Relaxed structures: C14H20CuF12N2O2

Hydrostatic pressure was applied to C14H20CuF12N2O2. The atoms and the lattice relaxed at each pressure.

C14H20CuF12N2O2 (P2/c), spin-polarized, relaxed in r2SCAN+D3(BJ):
{"group": "P2/c", "cell": {"a": 11.821, "b": 6.802, "c": 13.989, "beta": 120.15}, "sites": [["C", "4g", 0.1, 0.0288, 0.6495], ["C", "4g", 0.2052, 0.363, 0.4449], ["C", "4g", 0.2298, 0.4132, 0.9449], ["C", "4g", 0.2741, 0.1901, 0.8181], ["C", "4g", 0.3065, 0.3823, 0.8824], ["C", "4g", 0.3174, 0.343, 0.066], ["C", "4g", 0.3802, 0.1393, 0.7907], ["Cu", "2e", 0, 0.2799, 0.75], ["F", "4g", 0.1202, 0.3041, 0.3411], ["F", "4g", 0.1524, 0.3136, 0.5069], ["F", "4g", 0.2581, 0.3597, 0.1263], ["F", "4g", 0.3142, 0.253, 0.4801], ["F", "4g", 0.3477, 0.1521, 0.0674], ["F", "4g", 0.4316, 0.442, 0.1211], ["H", "4g", 0.0002, 0.0503, 0.9164], ["H", "4g", 0.1041, 0.094, 0.2009], ["H", "4g", 0.1464, 0.3197, 0.67], ["H", "4g", 0.1612, 0.0044, 0.1138], ["H", "4g", 0.2653, 0.072, 0.8668], ["H", "4g", 0.286, 0.4964, 0.3247], ["H", "4g", 0.3624, 0.0018, 0.2489], ["H", "4g", 0.3863, 0.2521, 0.7379], ["H", "4g", 0.4113, 0.3885, 0.9408], ["H", "4g", 0.4748, 0.1312, 0.8663], ["N", "4g", 0.1432, 0.2089, 0.7176], ["O", "4g", 0.1143, 0.3161, 0.9039]]}

C14H20CuF12N2O2 (P2/c), spin-polarized, relaxed in rVV10:
{"group": "P2/c", "cell": {"a": 11.85, "b": 6.775, "c": 13.976, "beta": 120.03}, "sites": [["C", "4g", 0.101, 0.022, 0.6485], ["C", "4g", 0.2065, 0.3588, 0.4454], ["C", "4g", 0.2317, 0.4144, 0.9467], ["C", "4g", 0.2761, 0.1868, 0.8188], ["C", "4g", 0.308, 0.3818, 0.8829], ["C", "4g", 0.3205, 0.3455, 0.0691], ["C", "4g", 0.383, 0.1345, 0.7918], ["Cu", "2e", 0, 0.2784, 0.75], ["F", "4g", 0.1212, 0.2994, 0.3398], ["F", "4g", 0.1519, 0.3069, 0.5076], ["F", "4g", 0.2619, 0.3659, 0.1315], ["F", "4g", 0.3167, 0.2457, 0.4812], ["F", "4g", 0.3503, 0.1502, 0.0715], ["F", "4g", 0.4369, 0.4451, 0.1239], ["H", "4g", 0.0006, 0.0447, 0.5822], ["H", "4g", 0.1045, 0.1017, 0.2003], ["H", "4g", 0.1478, 0.3167, 0.669], ["H", "4g", 0.1624, 0.0123, 0.1125], ["H", "4g", 0.2672, 0.068, 0.8681], ["H", "4g", 0.2868, 0.4961, 0.3243], ["H", "4g", 0.3645, 0.0076, 0.2491], ["H", "4g", 0.3907, 0.2486, 0.7393], ["H", "4g", 0.4132, 0.3891, 0.9411], ["H", "4g", 0.4774, 0.1245, 0.8681], ["N", "4g", 0.1448, 0.2046, 0.7172], ["O", "4g", 0.1157, 0.3154, 0.9067]]}

C14H20CuF12N2O2 (P2/c), spin-polarized, relaxed in r2SCAN+D3(BJ)-ATM:
{"group": "P2/c", "cell": {"a": 11.853, "b": 6.848, "c": 14.038, "beta": 120.04}, "sites": [["C", "4g", 0.0998, 0.0315, 0.6499], ["C", "4g", 0.2048, 0.3644, 0.4447], ["C", "4g", 0.229, 0.4132, 0.944], ["C", "4g", 0.2735, 0.1929, 0.8172], ["C", "4g", 0.3052, 0.3837, 0.8813], ["C", "4g", 0.3163, 0.3423, 0.0642], ["C", "4g", 0.3791, 0.1443, 0.7894], ["Cu", "2e", 0, 0.2814, 0.75], ["F", "4g", 0.12, 0.3049, 0.3417], ["F", "4g", 0.1523, 0.3163, 0.507], ["F", "4g", 0.2571, 0.3572, 0.1243], ["F", "4g", 0.3134, 0.2552, 0.4799], ["F", "4g", 0.3468, 0.153, 0.0651], ["F", "4g", 0.43, 0.4408, 0.1194], ["H", "4g", 0.0001, 0.0529, 0.5842], ["H", "4g", 0.1037, 0.0899, 0.2013], ["H", "4g", 0.1455, 0.3207, 0.6697], ["H", "4g", 0.1609, 0.0022, 0.1144], ["H", "4g", 0.2653, 0.075, 0.8657], ["H", "4g", 0.2842, 0.4956, 0.3239], ["H", "4g", 0.3615, 0.0051, 0.7469], ["H", "4g", 0.3852, 0.2578, 0.7375], ["H", "4g", 0.4096, 0.3905, 0.9392], ["H", "4g", 0.4734, 0.1353, 0.8645], ["N", "4g", 0.1428, 0.2109, 0.7174], ["O", "4g", 0.1139, 0.317, 0.9031]]}

C14H20CuF12N2O2 (P2/c), at 1.5 GPa, spin-polarized, relaxed in r2SCAN+D3(BJ):
{"group": "P2/c", "cell": {"a": 11.608, "b": 6.441, "c": 13.555, "beta": 120.63}, "sites": [["C", "4g", 0.1155, 0.0111, 0.651], ["C", "4g", 0.1788, 0.3649, 0.4504], ["C", "4g", 0.2252, 0.4092, 0.9541], ["C", "4g", 0.2821, 0.1899, 0.8283], ["C", "4g", 0.3059, 0.3953, 0.8914], ["C", "4g", 0.3218, 0.3501, 0.0809], ["C", "4g", 0.3942, 0.1396, 0.8056], ["Cu", "2e", 0, 0.2548, 0.75], ["F", "4g", 0.0969, 0.3482, 0.4926], ["F", "4g", 0.1091, 0.2976, 0.3415], ["F", "4g", 0.267, 0.3775, 0.147], ["F", "4g", 0.28, 0.2294, 0.5079], ["F", "4g", 0.3561, 0.15, 0.0884], ["F", "4g", 0.4369, 0.4594, 0.1306], ["H", "4g", 0.0109, 0.0204, 0.5847], ["H", "4g", 0.1311, 0.1232, 0.2048], ["H", "4g", 0.1499, 0.3212, 0.6734], ["H", "4g", 0.1761, 0.005, 0.1112], ["H", "4g", 0.2741, 0.0665, 0.8797], ["H", "4g", 0.2787, 0.4773, 0.3304], ["H", "4g", 0.3828, 0.0148, 0.2695], ["H", "4g", 0.3972, 0.2512, 0.7465], ["H", "4g", 0.4123, 0.4129, 0.9524], ["H", "4g", 0.4899, 0.1452, 0.8853], ["N", "4g", 0.1499, 0.2003, 0.7217], ["O", "4g", 0.1165, 0.283, 0.9123]]}

C14H20CuF12N2O2 (P2/c), at 1.5 GPa, spin-polarized, relaxed in rVV10:
{"group": "P2/c", "cell": {"a": 11.614, "b": 6.47, "c": 13.565, "beta": 120.4}, "sites": [["C", "4g", 0.1177, 0.0105, 0.6513], ["C", "4g", 0.1791, 0.3598, 0.4499], ["C", "4g", 0.2258, 0.4122, 0.9568], ["C", "4g", 0.284, 0.1849, 0.8329], ["C", "4g", 0.3094, 0.3918, 0.8956], ["C", "4g", 0.3211, 0.3576, 0.0852], ["C", "4g", 0.399, 0.1248, 0.8148], ["Cu", "2e", 0, 0.2579, 0.75], ["F", "4g", 0.0934, 0.3386, 0.49], ["F", "4g", 0.1119, 0.2947, 0.3389], ["F", "4g", 0.2642, 0.3898, 0.1513], ["F", "4g", 0.2813, 0.2216, 0.5085], ["F", "4g", 0.3566, 0.1552, 0.0961], ["F", "4g", 0.4376, 0.4686, 0.1348], ["H", "4g", 0.0136, 0.0241, 0.5836], ["H", "4g", 0.1297, 0.1247, 0.2039], ["H", "4g", 0.1568, 0.3208, 0.6765], ["H", "4g", 0.1803, 0.0075, 0.1128], ["H", "4g", 0.2708, 0.0643, 0.8832], ["H", "4g", 0.2855, 0.4807, 0.3347], ["H", "4g", 0.3849, 0.0301, 0.2779], ["H", "4g", 0.4097, 0.2343, 0.7582], ["H", "4g", 0.4161, 0.406, 0.9581], ["H", "4g", 0.4926, 0.1243, 0.8971], ["N", "4g", 0.1535, 0.1992, 0.7236], ["O", "4g", 0.116, 0.286, 0.9152]]}

C14H20CuF12N2O2 (P2/c), at 1.5 GPa, spin-polarized, relaxed in r2SCAN+D3(BJ)-ATM:
{"group": "P2/c", "cell": {"a": 11.622, "b": 6.468, "c": 13.58, "beta": 120.58}, "sites": [["C", "4g", 0.1152, 0.0122, 0.6512], ["C", "4g", 0.1795, 0.3655, 0.4501], ["C", "4g", 0.2251, 0.409, 0.9536], ["C", "4g", 0.2818, 0.1903, 0.8279], ["C", "4g", 0.3057, 0.3948, 0.891], ["C", "4g", 0.3213, 0.3494, 0.0802], ["C", "4g", 0.3936, 0.1408, 0.805], ["Cu", "2e", 0, 0.2558, 0.75], ["F", "4g", 0.0985, 0.3474, 0.4931], ["F", "4g", 0.1092, 0.2989, 0.3414], ["F", "4g", 0.2663, 0.3761, 0.146], ["F", "4g", 0.281, 0.2309, 0.5068], ["F", "4g", 0.3553, 0.15, 0.0873], ["F", "4g", 0.4363, 0.458, 0.1301], ["H", "4g", 0.0108, 0.0216, 0.585], ["H", "4g", 0.1306, 0.1214, 0.2049], ["H", "4g", 0.1499, 0.321, 0.6734], ["H", "4g", 0.1758, 0.0043, 0.1115], ["H", "4g", 0.2739, 0.0671, 0.8791], ["H", "4g", 0.2787, 0.4783, 0.3302], ["H", "4g", 0.3821, 0.0125, 0.2683], ["H", "4g", 0.3969, 0.2529, 0.7465], ["H", "4g", 0.412, 0.412, 0.9519], ["H", "4g", 0.4892, 0.1453, 0.8845], ["N", "4g", 0.1497, 0.2008, 0.7217], ["O", "4g", 0.1162, 0.2843, 0.9118]]}
